Relaxed structures: TiRhAs

In TiRhAs, every Rh atom was replaced by Ru, Pd or Ir. Each began in the structure of TiRhAs, and the atoms and the lattice relaxed within its symmetry.

TiRhAs (P-62m), relaxed in MS-PBEl (VASP):
{"group": "P-62m", "cell": {"a": 6.459, "c": 3.725}, "sites": [["As", "1a", 0, 0, 0], ["As", "2d", "1/3", "2/3", 0.5], ["Rh", "3g", 0, 0.7415, 0.5], ["Ti", "3f", 0, 0.411, 0]]}

TiRhAs (P-62m), relaxed in HSE06 (our DFT code):
{"group": "P-62m", "cell": {"a": 6.451, "c": 3.69}, "sites": [["As", "1a", 0, 0, 0], ["As", "2d", "1/3", "2/3", 0.5], ["Rh", "3g", 0, 0.7373, 0.5], ["Ti", "3f", 0, 0.4105, 0]]}

TiRuAs (P-62m), unstable to distortion according to a learned potential, relaxed in MS-PBEl (VASP):
{"group": "P-62m", "cell": {"a": 6.399, "c": 3.775}, "sites": [["As", "1a", 0, 0, 0], ["As", "2d", "1/3", "2/3", 0.5], ["Ru", "3g", 0, 0.7511, 0.5], ["Ti", "3f", 0, 0.4192, 0]]}

TiRuAs (P-62m), unstable to distortion according to a learned potential, relaxed in HSE06 (our DFT code):
{"group": "P-62m", "cell": {"a": 6.357, "c": 3.768}, "sites": [["As", "1a", 0, 0, 0], ["As", "2d", "1/3", "2/3", 0.5], ["Ru", "3g", 0, 0.7495, 0.5], ["Ti", "3f", 0, 0.4224, 0]]}

TiPdAs (P-62m), spin-polarized, relaxed in r2SCAN (our DFT code):
{"group": "P-62m", "cell": {"a": 6.55, "c": 3.814}, "sites": [["As", "1a", 0, 0, 0], ["As", "2d", "1/3", "2/3", 0.5], ["Pd", "3g", 0, 0.7375, 0.5], ["Ti", "3f", 0, 0.4051, 0]]}

TiPdAs (P-62m), spin-polarized, relaxed in PBEsol (our DFT code):
{"group": "P-62m", "cell": {"a": 6.499, "c": 3.769}, "sites": [["As", "1a", 0, 0, 0], ["As", "2d", "1/3", "2/3", 0.5], ["Pd", "3g", 0, 0.7384, 0.5], ["Ti", "3f", 0, 0.4056, 0]]}

TiPdAs (P-62m), spin-polarized, relaxed in MS-PBEl (VASP):
{"group": "P-62m", "cell": {"a": 6.53, "c": 3.81}, "sites": [["As", "1a", 0, 0, 0], ["As", "2d", "1/3", "2/3", 0.5], ["Pd", "3g", 0, 0.7384, 0.5], ["Ti", "3f", 0, 0.4054, 0]]}

TiPdAs (P-62m), spin-polarized, relaxed in HSE06 (our DFT code) (doubtful):
{"group": "P-62m", "cell": {"a": 6.529, "c": 3.853}, "sites": [["As", "1a", 0, 0, 0], ["As", "2d", "1/3", "2/3", 0.5], ["Pd", "3g", 0, 0.7394, 0.5], ["Ti", "3f", 0, 0.4101, 0]]}

TiIrAs (P-62m), relaxed in PBEsol (our DFT code):
{"group": "P-62m", "cell": {"a": 6.401, "c": 3.802}, "sites": [["As", "1a", 0, 0, 0], ["As", "2d", "1/3", "2/3", 0.5], ["Ir", "3g", 0, 0.7429, 0.5], ["Ti", "3f", 0, 0.4119, 0]]}

TiIrAs (P-62m), relaxed in MS-PBEl (VASP):
{"group": "P-62m", "cell": {"a": 6.413, "c": 3.827}, "sites": [["As", "1a", 0, 0, 0], ["As", "2d", "1/3", "2/3", 0.5], ["Ir", "3g", 0, 0.7434, 0.5], ["Ti", "3f", 0, 0.4128, 0]]}

TiIrAs (P-62m), relaxed in HSE06 (our DFT code):
{"group": "P-62m", "cell": {"a": 6.412, "c": 3.792}, "sites": [["As", "1a", 0, 0, 0], ["As", "2d", "1/3", "2/3", 0.5], ["Ir", "3g", 0, 0.7398, 0.5], ["Ti", "3f", 0, 0.4123, 0]]}
